Orthorhombic Hf4InAl from first principles

Hf4InAl was derived from Hf4InSn (Cmmm) by replacing Sn by Al.

Method
We optimised the atoms and lattice with plane-wave r2SCAN in VASP, keeping the symmetry. We then ran the hybrid HSE06 (VASP) and RPA@r2SCAN (VASP) on the result. For comparison we relaxed it with PBEsol (VASP).

Computing times, on virtual CPUs of a shared Intel Xeon server
Method | k-points | One run
r2SCAN (VASP) | 8×8×8 | 3.9 min on 2 CPUs
PBEsol (VASP) | 8×8×8 | 3.2 min on 1 CPU
HSE06 (VASP) | 6×6×6 | 9.7 min on 16 CPUs
RPA@r2SCAN (VASP) | n/a | 2 h on 16 CPUs
One run is the wall time to compute the 6-atom cell from scratch, at fixed geometry with those k-points, plus any analysis of its bands, orbitals and charges, which differs between methods. HSE06 (VASP) takes its exact exchange from every second k-point along each axis. The RPA's time for a cell covers about twenty starts of its program, on the primitive cell and several k-meshes, which count as one run.

The RPA's numerical error is about 5 meV per atom in a crystal with a clear gap and 15 in one without, or at times three times that, so it doesn't resolve smaller differences. HSE06 tends to make a metal's bands too wide and its moments too large, so a GGA is often nearer to measurement. The density of states is a broadened average over interpolated bands, and can be 20% or more from the value at the Fermi level itself.

Structure
The crystal is orthorhombic (Cmmm). Its primitive cell in fractional coordinates:
a, b, c = 5.91, 5.91, 4.826 Å; α, β, γ = 90°, 90°, 131.78°
In 0 0 0
Al 0.5 0.5 0.5
Hf 0.6633 0.3367 0
Hf 0.3367 0.6633 0
Hf 0.8358 0.1642 0.5
Hf 0.1642 0.8358 0.5

Stability
At 0 K, the machine-learned potential PET-MAD-S 1.6 finds a vibration that is very soft or unstable.

Properties
Method | Formation energy (eV/atom) | Volume per atom (Å³) | Density of states at E_F (states/eV per atom)
r2SCAN | −0.232 | 20.95 | 0.37
HSE06 | n/a | n/a | 0.30
PBEsol | −0.197 | 20.56 | 0.44
RPA@r2SCAN | −0.199 | n/a | n/a

It has no band gap in r2SCAN, and the states at the Fermi level are mainly Hf d. It has none in HSE06 either.